Crystal record: InAl3P2Sb2 (Amm2)

This crystal was modelled from InAl3P2As2 (Amm2; itself made from AlAs by substitution) by replacing As by Sb.

We optimised the atoms and lattice with plane-wave HSE06 in our DFT code, keeping the symmetry. For comparison we relaxed it with r2SCAN (our DFT code) and the machine-learned potential PET-MAD-S 1.6.

Computing times, on virtual CPUs of a shared AMD EPYC server
Method | k-points | One run
HSE06 (our DFT code) | 6×4×4 | 94 s on 2 CPUs
r2SCAN (our DFT code) | 6×4×4 | 1.8 min on 1 CPU
r2SCAN0 (VASP) | 4×3×3 | not given
PET-MAD-S 1.6 | n/a | under 1 s on 1 CPU
One run is the wall time to compute the 8-atom cell from scratch, at fixed geometry with those k-points, plus any analysis of its bands, orbitals and charges, which differs between methods. Semilocal runs correct the energies, forces and stresses of r2SCAN0 (VASP) for a coarse k-mesh, and a single run's time leaves them out.

Spin-orbit coupling is left out of the properties listed below, though the crystal holds Sb. The formation energy's elemental references include orthorhombic P.

The crystal is orthorhombic (Amm2). Its primitive cell in POSCAR format:
InAl3P2Sb2
1.0
4.1619 0 0
0 4.1947 5.9266
0 -4.1947 5.9266
Al P Sb In
3 2 2 1
Direct
0 0.4869 0.9863
0.5 0.0136 0.0136
0 0.9863 0.4869
0.5 0.3691 0.8902
0.5 0.8902 0.3691
0 0.3653 0.3653
0 0.8744 0.8744
0.5 0.5141 0.5141

Band gap (eV): HSE06 gives 0.87, r2SCAN gives 0.60
Formation energy (eV/atom): HSE06 gives −0.370, r2SCAN gives −0.375, PET-MAD-S 1.6 gives −0.364
Volume per atom (Å³): HSE06 gives 25.87, r2SCAN gives 25.95, PET-MAD-S 1.6 gives 25.95
Bulk modulus (GPa): PET-MAD-S 1.6 gives 60

In HSE06 the gap is direct. r2SCAN0 typically makes a semiconductor's gap 0.7 eV too wide. The hybrid r2SCAN0 in the program VASP disagrees on the band gap, giving 1.72 eV. PBEsol in the program VASP disagrees on the band gap, giving 0.22 eV.

At 0 K, HSE06 finds no imaginary vibration at the zone centre.